Relaxed structures: MgPbSSe

The amount of Cl in MgPbSSe was varied, by putting it in place of one Se atom in cells of 28 and 16 atoms. In each cell the atoms and the lattice relaxed.

Cl substituting for Se in MgPbSSe (R3m), 14.3% Cl, relaxed in PBEsol (Quantum ESPRESSO):
{"group": "R3", "cell": {"a": 10.397, "c": 20.446}, "sites": [["Cl", "3a", 0, 0, 0.2169], ["Mg", "3a", 0, 0, 0.4993], ["Mg", "9b", 0.0457, 0.8066, 0.1585], ["Mg", "9b", 0.1447, 0.4295, 0.4971], ["Pb", "3a", 0, 0, 0.9997], ["Pb", "9b", 0.0518, 0.8134, 0.6684], ["Pb", "9b", 0.1538, 0.4413, 0.0063], ["S", "3a", 0, 0, 0.7648], ["S", "9b", 0.049, 0.8078, 0.4331], ["S", "9b", 0.1337, 0.4258, 0.7613], ["Se", "9b", 0.053, 0.8086, 0.9073], ["Se", "9b", 0.1415, 0.4217, 0.241]]}

Cl substituting for Se in MgPbSSe (R3m), 25% Cl, spin-polarized, relaxed in PBEsol (Quantum ESPRESSO):
{"group": "R3m", "cell": {"a": 7.774, "c": 20.793}, "sites": [["Cl", "3a", 0, 0, 0.2221], ["Mg", "3a", 0, 0, 0.4977], ["Mg", "9b", 0.0059, 0.5029, 0.4946], ["Pb", "3a", 0, 0, 0.0018], ["Pb", "9b", 0.0121, 0.506, 0.0053], ["S", "3a", 0, 0, 0.7604], ["S", "9b", 0.1667, 0.3334, 0.0992], ["Se", "9b", 0.1672, 0.3343, 0.5736]]}
